Computed properties of CaBi2F8 (I4/mmm)

The starting structure is a calculated one, made by putting other elements into a structure from the Materials Project or the Crystallography Open Database and relaxing it with the learned potential PET-OMat.

How was it computed?
HSE06: hybrid DFT (our DFT code), gave the structure
G0W0@r2SCAN: many-body GW (VASP), at the HSE06 geometry
r2SCAN: meta-GGA DFT (our DFT code), relaxed for itself
r2SCAN+SOC: meta-GGA DFT (our DFT code), at the HSE06 geometry

Computing times, on virtual CPUs of a shared AMD EPYC server
Method | k-points | One run
HSE06 (our DFT code) | 7×7×7 | 55 s on 8 CPUs
HSE06 (VASP) | 3×3×3 | not given
r2SCAN (our DFT code) | 7×7×7 | 57 s on 1 CPU
MS0 (VASP) | 7×7×7 | not given
r2SCAN+SOC (our DFT code) | 7×7×7 | 64 s on 2 CPUs
G0W0@r2SCAN (VASP) | 5×5×5 | not given
One run is the wall time to compute the 11-atom cell from scratch, at fixed geometry with those k-points, plus any analysis of its bands, orbitals and charges, which differs between methods. Semilocal runs correct the energies, forces and stresses of HSE06 (VASP) for a coarse k-mesh, and a single run's time leaves them out.

The G0W0@r2SCAN gap is rough, as its basis and k-mesh aren't fully converged.

What does the calculation predict?
Property | Method and value
Band gap (eV) | HSE06 gives 5.09, G0W0@r2SCAN gives 6.02, r2SCAN gives 4.28, r2SCAN+SOC gives 3.66
Formation energy (eV/atom) | HSE06 gives −2.840, r2SCAN gives −2.985
Volume per atom (Å³) | HSE06 gives 15.92, r2SCAN gives 15.74
Harmonic-mean electron mass (m_e) | r2SCAN gives 0.533

In HSE06 the gap is indirect; the valence edge is mainly F p and Bi s.

What is known of its stability?
At 0 K, PBEsol in our DFT code finds no imaginary vibration at the zone centre.

Where are the atoms?
The crystal is tetragonal, I4/mmm (No. 139), with a = 5.602 Å, c = 11.159 Å. Its sites are F 16m (0.235, 0.235, 0.1331); Ca 2a (0, 0, 0); Bi 4d (0, 1/2, 1/4). Ca has 8 F at 2.38 Å; Bi has 8 F at 2.37 Å.